Relaxed structures: In2GaAlP4

One point defect at a time was put into In2GaAlP4: Al vacancy (site 2 of 2); P vacancy (site 3 of 8); In vacancy (site 2 of 4). The perfect cell has 32 atoms. Its lattice was held, and the atoms relaxed.

In2GaAlP4 (Pm), relaxed in r2SCAN+D4:
{"group": "Pm", "cell": {"a": 6.951, "b": 3.999, "c": 13.265, "beta": 99.83}, "sites": [["Al", "1a", 0.9935, 0, 0.4978], ["Al", "1b", 0.749, 0.5, 0.2502], ["Ga", "1a", 0.5078, 0, 0.0022], ["Ga", "1a", 0.7503, 0, 0.7505], ["In", "1a", 0.2473, 0, 0.2496], ["In", "1b", 0.251, 0.5, 0.7498], ["In", "1b", 0.5034, 0.5, 0.5029], ["In", "1b", 0.9953, 0.5, 0.9977], ["P", "1a", 0.2023, 0, 0.0567], ["P", "1a", 0.4571, 0, 0.8193], ["P", "1a", 0.7041, 0, 0.5706], ["P", "1a", 0.9203, 0, 0.3138], ["P", "1b", 0.1685, 0.5, 0.5541], ["P", "1b", 0.4522, 0.5, 0.3111], ["P", "1b", 0.6774, 0.5, 0.0678], ["P", "1b", 0.9204, 0.5, 0.8058]]}

A neutral Al vacancy (site 2 of 2) in In2GaAlP4 (Pm), 32-atom cell, relaxed in r2SCAN (doubtful: the cell, or its vacuum, may be too small for this result):
31
Lattice="0 -8.0253 0 -6.9759 -4.0126 -0.014 2.2989 4.0126 -13.1052" pbc="T T T"
Ga -1.281 -1.937 -13.107
Ga -1.281 1.937 -13.107
In 2.057 0 -13.014
P -3.532 -6.016 -12.381
P -0.271 -4.013 -12.363
P -3.532 -2.01 -12.381
P -0.322 0 -12.095
Al -0.334 -4.013 -10.028
In -3.357 -6.243 -9.862
In -3.357 -1.782 -9.862
P -1.663 0 -9.262
P -2.447 -4.013 -9.07
P 1.33 -5.147 -8.792
P 1.33 -2.878 -8.792
In -2.143 0 -6.695
In -2.312 -4.013 -6.554
Al -5.785 -9.888 -6.495
Al -5.785 -6.162 -6.495
P -4.797 -4.013 -5.963
P -4.553 -8.025 -5.685
P -1.036 -5.989 -5.651
P -1.036 -2.036 -5.651
In -4.729 -4.013 -3.378
Ga -1.213 -6.005 -3.279
Ga -1.213 -2.02 -3.279
In -4.658 -8.025 -3.149
P -0.171 0 -2.572
P -0.158 -4.013 -2.485
P -3.422 -5.963 -2.389
P -3.422 -2.062 -2.389
In -0.139 -8.025 -0.045

A neutral Al vacancy (site 2 of 2) in In2GaAlP4 (Pm), 32-atom cell, relaxed in PBEsol (doubtful: the cell, or its vacuum, may be too small for this result):
31
Lattice="0 -8.0033 0 -6.9452 -4.0016 -0.0107 2.2948 4.0016 -13.0647" pbc="T T T"
Ga -1.296 -1.929 -13.056
Ga -1.296 1.929 -13.056
In 1.984 0 -12.956
P -3.544 -5.984 -12.342
P -0.28 -4.002 -12.337
P -3.544 -2.019 -12.342
P -0.382 0 -11.974
Al -0.316 -4.002 -10.002
In -3.315 -6.232 -9.838
In -3.315 -1.771 -9.838
P -1.572 0 -9.329
P -2.427 -4.002 -9.035
P 1.36 -5.132 -8.76
P 1.36 -2.871 -8.76
In -2.105 0 -6.727
Al -5.734 -9.856 -6.462
Al -5.734 -6.15 -6.462
In -2.281 -4.002 -6.529
P -4.755 -4.002 -5.937
P -4.491 -8.003 -5.659
P -1.019 -5.981 -5.64
P -1.019 -2.022 -5.64
In -4.714 -4.002 -3.368
Ga -1.217 -5.992 -3.27
Ga -1.217 -2.011 -3.27
In -4.647 -8.003 -3.123
P -0.176 0 -2.561
P -0.175 -4.002 -2.467
P -3.418 -5.942 -2.371
P -3.418 -2.061 -2.371
In -0.15 -8.003 -0.041

A neutral Al vacancy (site 2 of 2) in In2GaAlP4 (Pm), 32-atom cell, relaxed in r2SCAN+D4 (doubtful: the cell, or its vacuum, may be too small for this result):
31
Lattice="0 -7.9988 0 -6.9506 -3.9994 -0.0135 2.2913 3.9994 -13.0656" pbc="T T T"
Ga -1.276 -1.927 -13.065
Ga -1.276 1.927 -13.065
In 2.042 0 -12.971
P -3.521 -5.995 -12.345
P -0.272 -3.999 -12.329
P -3.521 -2.004 -12.345
P -0.324 0 -12.036
Al -0.337 -3.999 -10.001
In -3.343 -6.226 -9.833
In -3.343 -1.773 -9.833
P -1.636 0 -9.247
P -2.442 -3.999 -9.042
P 1.324 -5.134 -8.768
P 1.324 -2.865 -8.768
In -2.131 0 -6.683
Al -5.762 -9.855 -6.476
Al -5.762 -6.143 -6.476
In -2.303 -3.999 -6.533
P -4.78 -3.999 -5.948
P -4.53 -7.999 -5.666
P -1.031 -5.97 -5.633
P -1.031 -2.029 -5.633
In -4.713 -3.999 -3.372
Ga -1.209 -5.985 -3.269
Ga -1.209 -2.013 -3.269
In -4.64 -7.999 -3.134
P -0.172 0 -2.564
P -0.158 -3.999 -2.476
P -3.41 -5.94 -2.379
P -3.41 -2.059 -2.379
In -0.141 -7.999 -0.045

A neutral P vacancy (site 3 of 8) in In2GaAlP4 (Pm), 32-atom cell, relaxed in r2SCAN:
31
Lattice="0 -8.0253 0 -6.9759 -4.0126 -0.014 2.2989 4.0126 -13.1052" pbc="T T T"
Ga -1.244 -2.006 -13.063
Ga -1.17 2.006 -13.094
P -3.416 -6.019 -12.393
P -0.126 -4.002 -12.259
P -0.126 -0.01 -12.259
P -3.466 -2.006 -12.135
In -3.437 -6.019 -9.866
Al -0.159 -3.818 -9.911
Al -0.159 -0.195 -9.911
In -4.062 -2.006 -9.477
P -2.298 -3.931 -9.052
P -2.298 -0.081 -9.052
P 1.079 -2.006 -8.999
Al -5.679 -2.006 -6.655
Al 1.142 -2.006 -6.581
In -2.217 -4.047 -6.55
In -2.217 0.034 -6.55
P -4.685 -8.002 -5.892
P -4.685 -4.036 -5.892
P -0.911 -6.019 -5.682
P -1.037 -2.006 -5.638
In -4.631 -8.025 -3.313
Ga -1.125 -6.019 -3.28
In -4.631 -4.013 -3.313
Ga -1.142 -2.006 -3.28
P -0.081 -4.006 -2.539
P -0.081 -0.007 -2.539
P -3.364 -6.019 -2.403
P -3.355 -2.006 -2.394
In -0.011 -3.969 -0.009
In -0.011 -0.043 -0.009

A neutral P vacancy (site 3 of 8) in In2GaAlP4 (Pm), 32-atom cell, relaxed in PBEsol:
31
Lattice="0 -8.0033 0 -6.9452 -4.0016 -0.0107 2.2948 4.0016 -13.0647" pbc="T T T"
Ga -1.158 2.001 -13.053
Ga -1.231 -2.001 -13.015
P -3.398 -6.002 -12.349
P -0.116 -3.995 -12.222
P -0.116 -0.007 -12.222
P -3.444 -2.001 -12.075
Al -0.143 -3.817 -9.872
Al -0.143 -0.185 -9.872
In -3.406 -6.002 -9.829
In -4.067 -2.001 -9.449
P -2.295 -3.904 -9.026
P 1.093 -2.001 -8.967
P -2.295 -0.098 -9.026
Al -5.656 -2.001 -6.667
Al 1.143 -2.001 -6.555
In -2.204 -4.038 -6.53
In -2.204 0.037 -6.53
P -4.66 -7.985 -5.873
P -4.66 -4.02 -5.873
P -0.901 -6.002 -5.664
P -1.036 -2.001 -5.619
In -4.61 -8.005 -3.305
Ga -1.123 -6.002 -3.267
In -4.61 -4 -3.305
Ga -1.137 -2.001 -3.268
P -0.079 -3.995 -2.53
P -0.079 -0.006 -2.53
P -3.355 -6.002 -2.391
P -3.343 -2.001 -2.384
In -0.006 -3.955 -0.008
In -0.006 -0.047 -0.008

A neutral P vacancy (site 3 of 8) in In2GaAlP4 (Pm), 32-atom cell, relaxed in r2SCAN+D4:
31
Lattice="0 -7.9988 0 -6.9506 -3.9994 -0.0135 2.2913 3.9994 -13.0656" pbc="T T T"
Ga -1.163 2 -13.055
Ga -1.24 -2 -13.02
P -3.402 -5.999 -12.357
P -0.125 -3.99 -12.22
P -0.125 -0.01 -12.22
P -3.456 -2 -12.09
Al -0.153 -3.809 -9.878
Al -0.153 -0.19 -9.878
In -3.422 -5.999 -9.836
In -4.065 -2 -9.444
P -2.292 -3.912 -9.026
P 1.079 -2 -8.971
P -2.292 -0.087 -9.026
Al -5.656 -2 -6.648
Al 1.139 -2 -6.56
In -2.209 -4.035 -6.531
In -2.209 0.035 -6.531
P -4.668 -7.976 -5.875
P -4.668 -4.022 -5.875
P -0.903 -5.999 -5.666
P -1.033 -2 -5.62
In -4.613 -7.999 -3.304
Ga -1.121 -5.999 -3.271
In -4.613 -3.999 -3.304
Ga -1.138 -2 -3.27
P -0.081 -3.993 -2.531
P -0.081 -0.007 -2.531
P -3.353 -5.999 -2.393
P -3.341 -2 -2.385
In -0.012 -3.956 -0.009
In -0.012 -0.044 -0.009

A neutral In vacancy (site 2 of 4) in In2GaAlP4 (Pm), 32-atom cell, relaxed in r2SCAN:
31
Lattice="0 -8.0253 0 -6.9759 -4.0126 -0.014 2.2989 4.0126 -13.1052" pbc="T T T"
Ga -1.151 -2.01 -13.093
In 2.244 0 -13.084
Ga -1.151 2.01 -13.093
P -3.395 -6.023 -12.338
P -3.395 -2.002 -12.338
P -0.105 -4.013 -12.238
P -0.155 0 -12.193
In -3.475 -6.095 -9.771
Al -0.029 -4.013 -9.836
In -3.475 -1.93 -9.771
Al -0.126 0 -9.763
P -2.236 -4.013 -9.053
P 1.026 -1.996 -9.044
P 1.026 1.996 -9.044
P -2.252 0 -8.704
Al 1.099 -1.948 -6.654
Al 1.099 1.948 -6.654
In -2.246 -4.013 -6.539
P -4.974 -8.025 -5.878
P -4.717 -4.013 -5.888
P -1.069 -6.113 -5.68
P -1.069 -1.912 -5.68
In -4.626 -8.025 -3.345
Ga -1.148 -6.037 -3.323
In -4.631 -4.013 -3.324
Ga -1.148 -1.989 -3.323
P -0.097 -4.013 -2.534
P -0.08 0 -2.547
P -3.357 -6.021 -2.401
P -3.357 -2.005 -2.401
In -0.016 -8.025 -0.023

A neutral In vacancy (site 2 of 4) in In2GaAlP4 (Pm), 32-atom cell, relaxed in PBEsol:
31
Lattice="0 -8.0033 0 -6.9452 -4.0016 -0.0107 2.2948 4.0016 -13.0647" pbc="T T T"
Ga -1.142 -2.002 -13.057
In 2.234 0 -13.062
Ga -1.142 2.002 -13.057
P -3.378 -6.006 -12.284
P -3.378 -1.997 -12.284
P -0.103 -4.002 -12.201
P -0.152 0 -12.147
Al -0.024 -4.002 -9.801
In -3.455 -6.092 -9.721
In -3.455 -1.911 -9.721
Al -0.132 0 -9.713
P -2.23 -4.002 -9.01
P 1.026 -1.992 -9.005
P 1.026 1.992 -9.005
P -2.241 0 -8.584
Al 1.097 -1.964 -6.606
Al 1.097 1.964 -6.606
In -2.213 -4.002 -6.493
P -4.823 -8.003 -5.894
P -4.688 -4.002 -5.87
P -1.11 -6.169 -5.7
P -1.11 -1.835 -5.7
In -4.597 -8.003 -3.364
Ga -1.147 -6.025 -3.343
In -4.608 -4.002 -3.321
Ga -1.147 -1.979 -3.343
P -0.095 -4.002 -2.554
P -0.078 0 -2.544
P -3.343 -6.006 -2.394
P -3.343 -1.998 -2.394
In -0.022 -8.003 -0.027

A neutral In vacancy (site 2 of 4) in In2GaAlP4 (Pm), 32-atom cell, relaxed in r2SCAN+D4:
31
Lattice="0 -7.9988 0 -6.9506 -3.9994 -0.0135 2.2913 3.9994 -13.0656" pbc="T T T"
Ga -1.146 -2.003 -13.054
In 2.234 0 -13.051
Ga -1.146 2.003 -13.054
P -3.382 -6.002 -12.297
P -3.382 -1.996 -12.297
P -0.106 -3.999 -12.2
P -0.156 0 -12.152
Al -0.028 -3.999 -9.806
In -3.465 -6.078 -9.736
In -3.465 -1.921 -9.736
Al -0.128 0 -9.727
P -2.229 -3.999 -9.022
P 1.02 -1.99 -9.013
P 1.02 1.99 -9.013
P -2.246 0 -8.653
Al 1.096 -1.948 -6.627
Al 1.096 1.948 -6.627
In -2.234 -3.999 -6.511
P -4.911 -7.999 -5.876
P -4.7 -3.999 -5.871
P -1.08 -6.116 -5.673
P -1.08 -1.882 -5.673
In -4.604 -7.999 -3.347
Ga -1.146 -6.019 -3.321
In -4.612 -3.999 -3.316
Ga -1.146 -1.98 -3.321
P -0.097 -3.999 -2.537
P -0.079 0 -2.54
P -3.344 -6.001 -2.391
P -3.344 -1.997 -2.391
In -0.018 -7.999 -0.024
